Relaxed structures: Sr5TaSb3O15

In Sr5TaSb3O15, every Sr atom was replaced by Ca, Ba or Pb. Each began in the structure of Sr5TaSb3O15, and the atoms and the lattice relaxed within its symmetry.

Sr5TaSb3O15 (P3m1), unstable to distortion according to a learned potential, relaxed in r2SCAN (VASP):
{"group": "P3m1", "cell": {"a": 5.664, "c": 11.536}, "sites": [["O", "3d", 0.1638, 0.3276, 0.809], ["O", "3d", 0.1719, 0.3438, 0.3876], ["O", "3d", 0.3238, 0.1619, 0.1899], ["O", "3d", 0.3449, 0.1724, 0.6135], ["O", "3d", 0.5012, 0.0023, 0.0003], ["Sb", "1a", 0, 0, 0.3135], ["Sb", "1a", 0, 0, 0.6866], ["Sb", "1c", "2/3", "1/3", 0.1019], ["Sr", "1a", 0, 0, 0.0037], ["Sr", "1b", "1/3", "2/3", 0.2242], ["Sr", "1b", "1/3", "2/3", 0.556], ["Sr", "1c", "2/3", "1/3", 0.4419], ["Sr", "1c", "2/3", "1/3", 0.7755], ["Ta", "1b", "1/3", "2/3", 0.8957]]}

Ca5TaSb3O15 (P3m1), unstable to distortion according to a learned potential, relaxed in PBEsol (VASP):
{"group": "P3m1", "cell": {"a": 5.58, "c": 11.305}, "sites": [["Ca", "1a", 0, 0, 0.0103], ["Ca", "1b", "1/3", "2/3", 0.24], ["Ca", "1b", "1/3", "2/3", 0.5443], ["Ca", "1c", "2/3", "1/3", 0.4577], ["Ca", "1c", "2/3", "1/3", 0.759], ["O", "3d", 0.1619, 0.3238, 0.8065], ["O", "3d", 0.1762, 0.3525, 0.3913], ["O", "3d", 0.3154, 0.1577, 0.1893], ["O", "3d", 0.3516, 0.1758, 0.609], ["O", "3d", 0.5005, 0.001, 0.0001], ["Sb", "1a", 0, 0, 0.3158], ["Sb", "1a", 0, 0, 0.6863], ["Sb", "1c", "2/3", "1/3", 0.1022], ["Ta", "1b", "1/3", "2/3", 0.8955]]}

Ba5TaSb3O15 (P3m1), relaxed in PBEsol (VASP):
{"group": "P3m1", "cell": {"a": 5.777, "c": 11.794}, "sites": [["Ba", "1a", 0, 0, 0.0024], ["Ba", "1b", "1/3", "2/3", 0.2153], ["Ba", "1b", "1/3", "2/3", 0.5624], ["Ba", "1c", "2/3", "1/3", 0.4335], ["Ba", "1c", "2/3", "1/3", 0.7843], ["O", "3d", 0.1673, 0.3345, 0.8101], ["O", "3d", 0.1695, 0.3389, 0.3858], ["O", "3d", 0.3298, 0.1649, 0.1904], ["O", "3d", 0.3402, 0.1701, 0.6159], ["O", "3d", 0.5002, 0.0005, 0.9996], ["Sb", "1a", 0, 0, 0.3118], ["Sb", "1a", 0, 0, 0.6883], ["Sb", "1c", "2/3", "1/3", 0.1004], ["Ta", "1b", "1/3", "2/3", 0.896]]}

Pb5TaSb3O15 (P3m1), unstable to distortion according to a learned potential, relaxed in PBEsol (VASP):
{"group": "P3m1", "cell": {"a": 5.685, "c": 11.519}, "sites": [["O", "3d", 0.0009, 0.5004, 0.9997], ["O", "3d", 0.1653, 0.3305, 0.8056], ["O", "3d", 0.1723, 0.3445, 0.3897], ["O", "3d", 0.3218, 0.1609, 0.1902], ["O", "3d", 0.343, 0.1715, 0.6111], ["Pb", "1a", 0, 0, 0.0105], ["Pb", "1b", "1/3", "2/3", 0.2362], ["Pb", "1b", "1/3", "2/3", 0.5527], ["Pb", "1c", "2/3", "1/3", 0.4502], ["Pb", "1c", "2/3", "1/3", 0.7621], ["Sb", "1a", 0, 0, 0.309], ["Sb", "1a", 0, 0, 0.6952], ["Sb", "1c", "2/3", "1/3", 0.098], ["Ta", "1b", "1/3", "2/3", 0.8973]]}

Ba5TaSb3O15 (P3m1), held on the lattice of Sr5TaSb3O15, relaxed in r2SCAN (VASP):
{"group": "P3m1", "cell": {"a": 5.665, "c": 11.537}, "sites": [["Ba", "1a", 0, 0, 0.0022], ["Ba", "1b", "1/3", "2/3", 0.2156], ["Ba", "1b", "1/3", "2/3", 0.5667], ["Ba", "1c", "2/3", "1/3", 0.4296], ["Ba", "1c", "2/3", "1/3", 0.7842], ["O", "3d", 0.1657, 0.3314, 0.8073], ["O", "3d", 0.1704, 0.3408, 0.3885], ["O", "3d", 0.3294, 0.1647, 0.193], ["O", "3d", 0.3425, 0.1712, 0.6127], ["O", "3d", 0.501, 0.0019, 0.0003], ["Sb", "1a", 0, 0, 0.3146], ["Sb", "1a", 0, 0, 0.6847], ["Sb", "1c", "2/3", "1/3", 0.1024], ["Ta", "1b", "1/3", "2/3", 0.8946]]}

Ba5TaSb3O15 (P3m1), held on the lattice of Sr5TaSb3O15, relaxed in PBEsol (VASP):
{"group": "P3m1", "cell": {"a": 5.658, "c": 11.509}, "sites": [["Ba", "1a", 0, 0, 0.002], ["Ba", "1b", "1/3", "2/3", 0.2159], ["Ba", "1b", "1/3", "2/3", 0.5674], ["Ba", "1c", "2/3", "1/3", 0.4297], ["Ba", "1c", "2/3", "1/3", 0.7838], ["O", "3d", 0.1655, 0.3309, 0.8069], ["O", "3d", 0.1723, 0.3446, 0.3899], ["O", "3d", 0.3275, 0.1638, 0.1933], ["O", "3d", 0.346, 0.173, 0.6115], ["O", "3d", 0.5003, 0.0007, 0.9998], ["Sb", "1a", 0, 0, 0.3163], ["Sb", "1a", 0, 0, 0.6837], ["Sb", "1c", "2/3", "1/3", 0.1024], ["Ta", "1b", "1/3", "2/3", 0.8945]]}
